Relaxed structures: Ba2Ta2O7

In Ba2Ta2O7, one Ba atom in 8 (12-fold site) was replaced by K, Sr or Cs. All runs used one cell of 44 atoms, in which the atoms and the lattice relaxed.

Ba2Ta2O7 (Cmcm), relaxed in r2SCAN:
{"group": "Cmcm", "cell": {"a": 4.042, "b": 27.366, "c": 5.882}, "sites": [["Ba", "4c", 0, 0.2962, 0.75], ["Ba", "4c", 0, 0.4472, 0.25], ["O", "4a", 0, 0, 0], ["O", "4c", 0, 0.3482, 0.25], ["O", "4c", 0, 0.45, 0.75], ["O", "8f", 0, 0.1012, 0.0022], ["O", "8f", 0, 0.2071, 0.522], ["Ta", "4c", 0, 0.0564, 0.25], ["Ta", "4c", 0, 0.1614, 0.75]]}

Ba2Ta2O7 (Cmcm), relaxed in PBEsol:
{"group": "Cmcm", "cell": {"a": 4.027, "b": 27.379, "c": 5.835}, "sites": [["Ba", "4c", 0, 0.2933, 0.75], ["Ba", "4c", 0, 0.4473, 0.25], ["O", "4a", 0, 0, 0], ["O", "4c", 0, 0.3489, 0.25], ["O", "4c", 0, 0.4507, 0.75], ["O", "8f", 0, 0.1006, 0.5005], ["O", "8f", 0, 0.2066, 0.5201], ["Ta", "4c", 0, 0.0558, 0.25], ["Ta", "4c", 0, 0.1604, 0.75]]}

Ba2Ta2O7 (Cmcm), relaxed in r2SCAN+D3(BJ):
{"group": "Cmcm", "cell": {"a": 4.035, "b": 27.145, "c": 5.868}, "sites": [["Ba", "4c", 0, 0.2977, 0.75], ["Ba", "4c", 0, 0.4469, 0.25], ["O", "4a", 0, 0, 0], ["O", "4c", 0, 0.3475, 0.25], ["O", "4c", 0, 0.4497, 0.75], ["O", "8f", 0, 0.1018, 0.0023], ["O", "8f", 0, 0.2082, 0.5211], ["Ta", "4c", 0, 0.0567, 0.25], ["Ta", "4c", 0, 0.1625, 0.75]]}

K substituting for Ba (12-fold site) in Ba2Ta2O7 (Cmcm), 1 in 8, spin-polarized, relaxed in r2SCAN:
44
Lattice="-4.0409 0 5.8715 -4.0409 0 -5.8715 -2.0204 -13.5834 0" pbc="T T T"
Ta -6.062 -12.039 -4.404
Ta -4.041 -4.385 -4.402
O -4.041 -5.641 -3.061
O -6.035 -10.806 -2.958
O -4.04 -2.759 -2.923
O -4.02 -0.012 -2.945
O -6.071 -7.954 -2.808
K -8.083 -12.15 -1.468
Ba -4.041 -12.144 -1.468
O -8.082 -9.442 -1.468
O -4.04 -9.434 -1.468
Ta -6.085 -9.222 -1.468
Ba -6.064 -5.522 -1.468
Ba -2.018 -5.512 -1.468
Ta -4.052 -1.504 -1.468
O -6.061 -1.375 -1.468
O -2.02 -1.366 -1.468
O -6.071 -7.954 -0.128
O -2.011 -7.952 -0.128
O -6.035 -10.806 0.022
O -2.045 -10.806 0.022
O -8.082 -2.76 -0.013
O -4.04 -2.759 -0.012
O -4.02 -0.012 0.009
O -0.019 -0.012 0.009
O -8.082 -5.642 0.13
O -4.041 -5.641 0.125
O -8.081 -12.215 1.484
O -4.04 -12.215 1.452
Ta -6.062 -12.039 1.468
Ba -8.082 -8.094 1.485
Ba -4.041 -8.094 1.451
Ta -4.041 -4.385 1.467
O -6.061 -4.138 1.468
O -2.02 -4.138 1.468
Ba -6.062 -1.422 1.458
Ba -2.021 -1.422 1.478
O -4.041 -5.642 2.806
O -6.086 -10.806 2.914
O -4.041 -2.76 2.948
O -4.06 -0.012 2.926
O -6.052 -7.952 3.064
Ta -6.041 -9.22 4.404
Ta -4.032 -1.505 4.404

K substituting for Ba (12-fold site) in Ba2Ta2O7 (Cmcm), 1 in 8, spin-polarized, relaxed in PBEsol:
44
Lattice="-4.0273 0 5.8254 -4.0273 0 -5.8254 -2.0137 -13.6156 0" pbc="T T T"
Ta -6.041 -12.085 -4.369
Ta -4.027 -4.359 -4.368
O -4.027 -5.635 -3.027
O -6.013 -10.851 -2.919
O -4.026 -2.747 -2.916
O -4.006 -0.013 -2.923
O -6.048 -7.989 -2.796
K -8.055 -12.181 -1.456
Ba -4.027 -12.176 -1.456
O -8.055 -9.479 -1.456
O -4.027 -9.478 -1.456
Ta -6.06 -9.276 -1.456
Ba -6.043 -5.627 -1.456
Ba -2.012 -5.625 -1.456
Ta -4.035 -1.492 -1.456
O -6.041 -1.366 -1.456
O -2.014 -1.355 -1.456
O -6.048 -7.989 -0.117
O -2.007 -7.989 -0.117
O -6.013 -10.851 0.006
O -2.042 -10.851 0.007
O -8.056 -2.748 0.004
O -4.026 -2.747 0.004
O -4.006 -0.013 0.011
O -0.022 -0.013 0.011
O -8.055 -5.636 0.119
O -4.027 -5.635 0.114
O -4.028 -12.263 1.44
Ba -4.028 -8.021 1.444
Ba -6.041 -1.42 1.448
O -8.055 -12.263 1.472
Ta -6.041 -12.085 1.456
Ba -8.055 -8.021 1.469
Ta -4.027 -4.359 1.455
O -6.041 -4.125 1.455
O -2.014 -4.125 1.457
Ba -2.013 -1.42 1.465
O -4.028 -5.636 2.794
O -6.069 -10.851 2.906
O -4.028 -2.748 2.909
O -4.049 -0.013 2.902
O -6.034 -7.989 3.03
Ta -6.022 -9.275 4.369
Ta -4.017 -1.493 4.369

K substituting for Ba (12-fold site) in Ba2Ta2O7 (Cmcm), 1 in 8, spin-polarized, relaxed in r2SCAN+D3(BJ):
44
Lattice="-4.0339 -0.0001 5.857 -4.0339 -0.0001 -5.857 -2.0172 -13.4518 0" pbc="T T T"
Ta -6.051 -11.916 -4.393
Ta -4.034 -4.378 -4.392
O -6.025 -10.677 -2.952
O -4.033 -5.625 -3.047
O -4.034 -2.756 -2.913
O -4.014 -0.01 -2.938
O -6.061 -7.84 -2.807
K -8.068 -12.024 -1.464
Ba -4.034 -12.016 -1.464
O -8.068 -9.326 -1.464
O -4.034 -9.316 -1.464
Ta -6.074 -9.099 -1.464
Ba -6.053 -5.402 -1.464
Ba -2.015 -5.4 -1.464
Ta -4.045 -1.498 -1.464
O -6.051 -1.371 -1.464
O -2.017 -1.363 -1.464
O -6.061 -7.84 -0.121
O -2.007 -7.84 -0.121
O -6.025 -10.677 0.024
O -2.043 -10.677 0.024
O -8.067 -2.757 -0.015
O -4.034 -2.756 -0.015
O -4.014 -0.01 0.01
O -0.02 -0.01 0.01
O -8.069 -5.625 0.122
O -4.033 -5.625 0.118
O -4.034 -12.083 1.45
Ba -4.034 -8.076 1.447
O -8.068 -12.083 1.479
Ta -6.051 -11.916 1.464
Ba -8.068 -8.076 1.482
Ta -4.034 -4.378 1.463
O -6.051 -4.124 1.463
O -2.017 -4.124 1.465
Ba -6.051 -1.42 1.455
Ba -2.017 -1.42 1.474
O -4.035 -5.625 2.806
O -6.077 -10.677 2.905
O -4.033 -2.757 2.944
O -4.054 -0.01 2.919
O -6.041 -7.84 3.05
Ta -6.029 -9.099 4.393
Ta -4.024 -1.499 4.393

Sr substituting for Ba (12-fold site) in Ba2Ta2O7 (Cmcm), 1 in 8, relaxed in r2SCAN:
44
Lattice="-4.0347 0 5.8672 -4.0347 0 -5.8672 -2.0174 -13.6706 0" pbc="T T T"
Ta -6.052 -12.133 -4.401
Ta -4.035 -4.404 -4.398
O -4.037 -5.658 -3.058
O -6.068 -13.656 -2.928
O -6.077 -10.924 -2.929
O -4.048 -2.753 -2.921
O -6.074 -8.028 -2.805
Sr -8.069 -12.206 -1.467
Ba -4.034 -12.227 -1.467
O -8.07 -9.6 -1.467
O -4.035 -9.527 -1.467
Ta -6.065 -9.285 -1.467
Ba -6.057 -5.594 -1.467
Ba -2.013 -5.588 -1.467
Ta -4.043 -1.52 -1.467
O -6.052 -1.3 -1.467
O -2.017 -1.348 -1.467
O -6.074 -8.028 -0.129
O -1.996 -8.026 -0.129
O -10.071 -13.657 -0.005
O -6.068 -13.656 -0.005
O -6.077 -10.924 -0.005
O -1.993 -10.923 -0.004
O -8.057 -2.754 -0.013
O -4.048 -2.753 -0.013
O -8.068 -5.658 0.133
O -4.037 -5.658 0.124
Ba -4.035 -8.096 1.443
O -8.07 -12.301 1.47
O -4.035 -12.301 1.463
Ta -6.052 -12.133 1.467
Ba -8.07 -8.096 1.491
Ta -4.035 -4.404 1.464
O -6.052 -4.143 1.477
O -2.017 -4.143 1.457
Ba -6.052 -1.435 1.468
Ba -2.017 -1.435 1.466
O -4.033 -5.658 2.801
O -6.036 -13.657 2.938
O -6.028 -10.923 2.938
O -4.022 -2.754 2.947
O -6.031 -8.026 3.062
Ta -6.039 -9.284 4.4
Ta -4.026 -1.521 4.4

Sr substituting for Ba (12-fold site) in Ba2Ta2O7 (Cmcm), 1 in 8, relaxed in PBEsol:
44
Lattice="-4.0198 0 5.8223 -4.0198 0 -5.8223 -2.0099 -13.6763 0" pbc="T T T"
Ta -6.03 -12.153 -4.367
Ta -4.02 -4.379 -4.364
O -4.021 -5.648 -3.023
O -6.042 -13.665 -2.907
O -6.054 -10.943 -2.892
O -4.032 -2.741 -2.913
O -6.05 -8.041 -2.795
Sr -8.04 -12.203 -1.456
Ba -4.02 -12.233 -1.456
O -8.04 -9.616 -1.456
O -4.02 -9.549 -1.456
Ta -6.041 -9.313 -1.456
Ba -6.035 -5.671 -1.456
Ba -2.005 -5.665 -1.456
Ta -4.027 -1.507 -1.456
O -6.03 -1.286 -1.456
O -2.01 -1.334 -1.456
O -6.05 -8.041 -0.117
O -1.99 -8.039 -0.117
O -10.037 -13.665 -0.003
O -6.042 -13.665 -0.004
O -6.054 -10.943 -0.02
O -1.986 -10.943 -0.019
O -8.027 -2.743 0.002
O -4.032 -2.741 0.002
O -8.038 -5.65 0.122
O -4.021 -5.648 0.112
Ba -4.02 -8.02 1.432
O -2.01 -4.127 1.446
O -8.039 -12.322 1.459
O -4.02 -12.322 1.453
Ta -6.03 -12.153 1.456
Ba -8.04 -8.02 1.479
Ta -4.02 -4.379 1.453
O -6.03 -4.127 1.466
Ba -6.03 -1.436 1.456
Ba -2.01 -1.436 1.455
O -4.018 -5.65 2.79
O -6.017 -13.665 2.914
O -6.006 -10.943 2.931
O -4.007 -2.743 2.909
O -6.009 -8.039 3.028
Ta -6.018 -9.312 4.367
Ta -4.013 -1.509 4.367

Sr substituting for Ba (12-fold site) in Ba2Ta2O7 (Cmcm), 1 in 8, relaxed in r2SCAN+D3(BJ):
44
Lattice="-4.0277 0 5.853 -4.0277 0 -5.853 -2.0139 -13.5553 0" pbc="T T T"
Ta -6.041 -12.023 -4.39
Ta -4.027 -4.398 -4.388
O -4.03 -5.643 -3.046
O -6.058 -13.541 -2.921
O -6.067 -10.814 -2.922
O -4.042 -2.749 -2.913
O -6.062 -7.928 -2.803
Sr -8.054 -12.091 -1.463
Ba -4.027 -12.113 -1.463
O -8.056 -9.498 -1.463
O -4.028 -9.427 -1.463
Ta -6.053 -9.176 -1.463
Ba -6.046 -5.503 -1.463
Ba -2.01 -5.498 -1.463
Ta -4.035 -1.514 -1.463
O -6.042 -1.295 -1.463
O -2.014 -1.345 -1.463
O -6.062 -7.928 -0.123
O -1.994 -7.926 -0.123
O -10.054 -13.541 -0.005
O -6.058 -13.541 -0.006
O -6.067 -10.814 -0.004
O -1.989 -10.813 -0.004
O -8.042 -2.75 -0.014
O -4.042 -2.749 -0.014
O -8.053 -5.643 0.127
O -4.03 -5.643 0.12
Ba -4.028 -8.07 1.441
O -8.056 -12.189 1.466
O -4.028 -12.189 1.46
Ta -6.041 -12.023 1.464
Ba -8.055 -8.071 1.485
Ta -4.027 -4.398 1.461
O -6.042 -4.129 1.474
O -2.014 -4.129 1.452
Ba -6.041 -1.434 1.465
Ba -2.014 -1.434 1.462
O -4.026 -5.643 2.8
O -6.027 -13.541 2.931
O -6.017 -10.813 2.93
O -4.014 -2.75 2.941
O -6.022 -7.926 3.05
Ta -6.028 -9.175 4.39
Ta -4.019 -1.516 4.39

Cs substituting for Ba (12-fold site) in Ba2Ta2O7 (Cmcm), 1 in 8, spin-polarized, relaxed in r2SCAN:
44
Lattice="-4.0498 -0.0001 5.9028 -4.0498 -0.0001 -5.9028 -2.0251 -13.6117 0" pbc="T T T"
Ta -6.074 -12.048 -4.427
Ta -4.05 -4.405 -4.429
O -4.047 -5.655 -3.083
O -6.016 -10.8 -3.003
O -4.001 -0.043 -2.97
O -4.031 -2.788 -2.937
O -6.056 -7.943 -2.821
Cs -8.1 -12.181 -1.476
Ba -4.05 -12.174 -1.476
O -4.05 -9.441 -1.476
O -8.1 -9.346 -1.476
Ta -6.076 -9.194 -1.476
Ba -6.072 -5.5 -1.476
Ba -2.027 -5.503 -1.476
O -6.076 -1.479 -1.476
Ta -4.046 -1.544 -1.476
O -2.026 -1.406 -1.476
O -6.056 -7.943 -0.13
O -2.044 -7.944 -0.13
O -8.119 -2.788 -0.014
O -4.031 -2.788 -0.014
O -4.001 -0.043 0.018
O -0.049 -0.043 0.018
O -6.016 -10.8 0.051
O -2.085 -10.801 0.051
O -8.103 -5.658 0.129
O -4.047 -5.655 0.132
O -4.05 -12.246 1.449
O -8.1 -12.246 1.502
Ta -6.074 -12.048 1.476
Ba -8.1 -8.117 1.461
Ba -4.05 -8.117 1.49
Ta -4.05 -4.405 1.477
O -6.075 -4.156 1.461
O -2.025 -4.156 1.49
Ba -6.074 -1.431 1.462
Ba -2.024 -1.431 1.49
O -4.053 -5.658 2.822
O -6.135 -10.801 2.901
O -4.099 -0.043 2.933
O -4.069 -2.788 2.966
O -6.094 -7.944 3.081
Ta -6.074 -9.195 4.427
Ta -4.05 -1.543 4.427

Cs substituting for Ba (12-fold site) in Ba2Ta2O7 (Cmcm), 1 in 8, spin-polarized, relaxed in PBEsol:
44
Lattice="-4.0373 0 5.8504 -4.0373 0 -5.8504 -2.0187 -13.626 0" pbc="T T T"
Ta -6.057 -12.082 -4.388
Ta -4.037 -4.374 -4.39
O -5.995 -10.829 -2.959
O -4.034 -5.646 -3.047
O -4.018 -2.772 -2.928
O -3.989 -0.041 -2.945
O -6.036 -7.967 -2.807
Cs -8.074 -12.199 -1.463
Ba -4.038 -12.187 -1.463
O -4.037 -9.47 -1.463
O -8.074 -9.377 -1.463
Ta -6.057 -9.24 -1.463
Ba -6.052 -5.598 -1.463
Ba -2.022 -5.606 -1.463
O -6.055 -1.463 -1.463
Ta -4.037 -1.525 -1.463
O -2.018 -1.39 -1.463
O -6.036 -7.967 -0.118
O -2.038 -7.969 -0.118
O -5.995 -10.829 0.033
O -2.08 -10.83 0.033
O -8.093 -2.771 0.003
O -4.018 -2.772 0.003
O -3.989 -0.041 0.02
O -0.048 -0.04 0.02
O -8.077 -5.646 0.116
O -4.034 -5.646 0.122
O -4.037 -12.277 1.435
Ba -8.075 -8.036 1.445
O -6.056 -4.141 1.448
O -8.074 -12.277 1.49
Ta -6.057 -12.082 1.463
Ba -4.037 -8.036 1.48
Ta -4.037 -4.374 1.465
O -2.018 -4.141 1.478
Ba -6.056 -1.429 1.452
Ba -2.019 -1.429 1.474
O -4.04 -5.646 2.809
O -6.117 -10.83 2.892
O -4.056 -2.771 2.923
O -4.085 -0.04 2.906
O -6.076 -7.969 3.044
Ta -6.055 -9.242 4.388
Ta -4.04 -1.523 4.388

Cs substituting for Ba (12-fold site) in Ba2Ta2O7 (Cmcm), 1 in 8, spin-polarized, relaxed in r2SCAN+D3(BJ):
44
Lattice="-4.0435 0 5.8851 -4.0435 0 -5.8851 -2.0218 -13.4802 0" pbc="T T T"
Ta -6.066 -11.928 -4.414
Ta -4.044 -4.395 -4.415
O -4.04 -5.635 -3.065
O -6.006 -10.672 -2.994
O -3.994 -0.041 -2.962
O -4.023 -2.784 -2.927
O -6.048 -7.832 -2.82
Cs -8.087 -12.053 -1.471
Ba -4.044 -12.046 -1.471
O -4.043 -9.323 -1.471
O -8.086 -9.231 -1.471
Ta -6.069 -9.076 -1.471
Ba -6.064 -5.391 -1.471
Ba -2.023 -5.389 -1.471
O -6.065 -1.477 -1.471
Ta -4.041 -1.535 -1.471
O -2.022 -1.401 -1.471
O -6.048 -7.832 -0.122
O -2.039 -7.832 -0.122
O -8.107 -2.784 -0.016
O -4.023 -2.784 -0.016
O -3.994 -0.041 0.02
O -0.049 -0.041 0.02
O -6.006 -10.672 0.052
O -2.081 -10.672 0.052
O -8.09 -5.64 0.123
O -4.04 -5.635 0.122
O -4.043 -12.115 1.445
O -8.087 -12.115 1.498
Ta -6.066 -11.928 1.471
Ba -8.087 -8.095 1.46
Ba -4.044 -8.095 1.483
Ta -4.044 -4.395 1.473
O -6.065 -4.141 1.456
O -2.021 -4.141 1.487
Ba -6.065 -1.428 1.458
Ba -2.022 -1.428 1.485
O -4.047 -5.64 2.82
O -6.125 -10.672 2.891
O -4.092 -0.041 2.922
O -4.063 -2.784 2.959
O -6.083 -7.832 3.065
Ta -6.065 -9.076 4.414
Ta -4.046 -1.535 4.414
